Crystal record: Al4Te2SeS (Cm)

Al4Te2SeS was built from In4Te2SeS (Cm; itself made from InSe by substitution) by replacing In by Al.

PBE+D3(BJ): plane-wave DFT (VASP), gave the structure
HSE06@PBE: hybrid DFT (GPAW), at the PBE+D3(BJ) geometry
PET-OMAD-S+D3(BJ): machine-learned potential, relaxed for itself

Computing times, on virtual CPUs of a shared server
Method | k-points | One run
PBE+D3(BJ) (VASP) | 6×4×6 | not given
HSE06@PBE (GPAW) | 4×2×4 | 2.1 min on 2 CPUs
PET-OMAD-S+D3(BJ) | n/a | under 1 s on 1 CPU
One run is the wall time to compute the 8-atom cell from scratch, at fixed geometry with those k-points, plus any analysis of its bands, orbitals and charges, which differs between methods.

Spin-orbit coupling is left out of the properties listed below, though the crystal holds Te. The formation energy's elemental references include the S8 molecule.

The crystal is monoclinic (Cm). Its primitive cell in JSON:
{"lattice_angstrom": [[0.0, 3.8667, 0.0], [-0.6784, 0.0, 6.5834], [8.3582, -1.9333, 0.2738]], "species": ["S", "Se", "Al", "Al", "Al", "Al", "Te", "Te"], "fractional": [[0.2201, 0.3881, 0.4403], [0.4449, 0.8347, 0.8897], [0.1618, 0.0588, 0.3236], [0.0091, 0.0122, 0.0182], [0.6623, 0.5262, 0.3246], [0.5091, 0.5135, 0.0182], [0.9228, 0.3343, 0.8457], [0.7429, 0.89, 0.4859]]}

Property | PBE+D3(BJ) | HSE06@PBE | PET-OMAD-S+D3(BJ)
Band gap (eV) | 0.78 | 1.39 | n/a
Formation energy (eV/atom) | −0.506 | n/a | −0.456
Volume per atom (Å³) | 26.69 | n/a | 25.34
Bulk modulus (GPa) | 28 | n/a | 34
Harmonic-mean electron mass (m_e) | 0.343 | n/a | n/a

In PBE+D3(BJ) the gap is indirect; the valence edge is mainly Te p and S p.

At 0 K, PBE+D3(BJ) finds no imaginary vibration at the zone centre.